Tetragonal FeRh4AgGa2 from first principles

FeRh4AgGa2 was derived from FeRh4CuGa2 (P4/mmm) by replacing Cu by Ag.

VASP relaxed the cell in r2SCAN, with PBE PAW potentials (Fe, Ga_d, Rh_pv, Ag), a 500 eV cutoff, Gaussian smearing of 0.1 eV. That geometry also served for PBEsol+SOC (VASP). A copy was also relaxed with PBEsol (VASP) and the machine-learned potential PET-OMat-S.

Computing times, on virtual CPUs of a shared AMD EPYC server
Method | k-points | One run
r2SCAN (VASP) | 9×9×6 | not given
PBEsol (VASP) | 9×9×6 | not given
PBEsol+SOC (VASP) | 9×9×6 | not given
MGGAC (VASP) | 9×9×6 | not given
PET-OMat-S | n/a | under 1 s on 1 CPU
PBEsol+DMFT (w2dynamics) | 10×10×6 | 13 min on 8 CPUs
One run is the wall time to compute the 8-atom cell from scratch, at fixed geometry with those k-points, plus any analysis of its bands, orbitals and charges, which differs between methods. DMFT's k-points and times are for primitive cells, which can have fewer atoms, and one run covers its bands and all the iterations of its loop.

The density of states is a broadened average over interpolated bands, and can be 20% or more from the value at the Fermi level itself. Bulk FeRh4AgGa2 was computed with parallel spins. At its relaxed geometry under PBEsol, one antiparallel start ends about 90 meV per magnetic atom higher, and no other order was tried.

Property | r2SCAN | PBEsol | PBEsol+SOC | PET-OMat-S
Formation energy (eV/atom) | −0.391 | −0.311 | n/a | −0.306
Spin moment per atom (μB) | 0.61 | 0.56 | 0.57 | n/a
Volume per atom (Å³) | 14.01 | 13.75 | n/a | 14.34
Bulk modulus (GPa) | n/a | n/a | n/a | 178
Density of states at E_F (states/eV per atom) | 0.41 | 0.50 | 0.51 | n/a

It has no band gap in r2SCAN, and the states at the Fermi level are mainly Rh d. Dynamical mean-field theory (PBEsol+DMFT in w2dynamics; U = 6.6 eV and J = 0.82 eV on Fe d; U = 4.5 eV and J = 0.67 eV on Rh d) describes the paramagnet at 600 K. Such results depend on U and J. The paramagnet is a bad metal, in which d electrons of Fe scatter too strongly to form quasiparticles, so it has no mass enhancement. It has unscreened d moments of up to 3.0 μB.

At 0 K, PET-OMat-S finds no imaginary vibration in a supercell of 64 atoms.

{"space_group": "P4/mmm (No. 123)", "abc_angstrom": [4.252, 4.252, 6.199], "angles": [90, 90, 90], "sites": [["Fe", "1a", 0, 0, 0], ["Ag", "1d", 0.5, 0.5, 0.5], ["Ga", "1b", 0, 0, 0.5], ["Ga", "1c", 0.5, 0.5, 0], ["Rh", "4i", 0, 0.5, 0.2354]]}